Relaxed structures: Hf2Ti3Ge4

Films of Hf2Ti3Ge4 were cut with (010) or (100) faces. Each has the bulk's composition, and bare surfaces. Indices refer to the conventional cell of the ordered crystal (P21/c). The in-plane lattice was held at the bulk's, and all atoms relaxed.

The (100) surface of Hf2Ti3Ge4 (P21/c), 12.9 Å film, relaxed in r2SCAN:
36
Lattice="6.8946 0 0 0 6.743 0 0 0 24.8415" pbc="T T F"
Ge 3.53 1.114 6.448
Ge 6.812 4.486 6.448
Hf 1.165 2.233 7.284
Hf 2.283 5.605 7.284
Ti 4.699 3.243 7.416
Ti 5.643 6.615 7.416
Ge 0.864 0.142 9.124
Ge 2.583 3.513 9.124
Ti 3.444 1.013 9.226
Ge 5.941 1.93 9.182
Ti 0.003 4.385 9.226
Ge 4.401 5.302 9.182
Ti 1.181 2.179 10.781
Ti 2.266 5.55 10.781
Hf 4.654 3.266 11.189
Hf 5.688 6.638 11.189
Ge 3.176 1.072 11.902
Ge 0.271 4.444 11.902
Ge 6.623 1.959 12.939
Ge 3.719 5.33 12.939
Hf 2.241 3.136 13.653
Hf 1.207 6.508 13.653
Ti 4.628 0.852 14.06
Ti 5.714 4.224 14.06
Ti 6.892 2.018 15.615
Ti 3.45 5.389 15.615
Ge 2.494 1.101 15.659
Ge 4.312 2.889 15.718
Ge 0.953 4.473 15.659
Ge 6.03 6.261 15.718
Ti 2.196 3.16 17.426
Ti 1.251 6.531 17.426
Hf 4.612 0.798 17.557
Hf 5.73 4.169 17.557
Ge 0.082 1.917 18.393
Ge 3.365 5.289 18.393

The (100) surface of Hf2Ti3Ge4 (P21/c), 12.9 Å film, relaxed in PBEsol:
36
Lattice="6.8456 0 0 0 6.6982 0 0 0 24.8415" pbc="T T F"
Ge 3.507 1.116 6.492
Ge 6.762 4.465 6.492
Hf 1.141 2.209 7.317
Hf 2.282 5.558 7.317
Ti 4.666 3.229 7.454
Ti 5.602 6.578 7.454
Ge 0.858 0.131 9.145
Ge 2.565 3.48 9.145
Ti 3.416 1 9.243
Ge 5.893 1.914 9.212
Ti 0.007 4.349 9.243
Ge 4.375 5.263 9.212
Ti 1.173 2.158 10.791
Ti 2.25 5.507 10.791
Hf 4.614 3.243 11.2
Hf 5.655 6.592 11.2
Ge 3.154 1.056 11.903
Ge 0.269 4.405 11.903
Ge 6.577 1.955 12.939
Ge 3.691 5.304 12.939
Hf 2.232 3.118 13.641
Hf 1.191 6.467 13.641
Ti 4.596 0.853 14.05
Ti 5.673 4.202 14.05
Ge 2.47 1.097 15.63
Ti 6.839 2.011 15.599
Ge 0.953 4.446 15.63
Ti 3.429 5.36 15.599
Ge 4.281 2.88 15.697
Ge 5.987 6.229 15.697
Ti 2.179 3.131 17.388
Ti 1.244 6.48 17.388
Hf 4.564 0.802 17.524
Hf 5.704 4.151 17.524
Ge 0.084 1.895 18.349
Ge 3.339 5.244 18.349
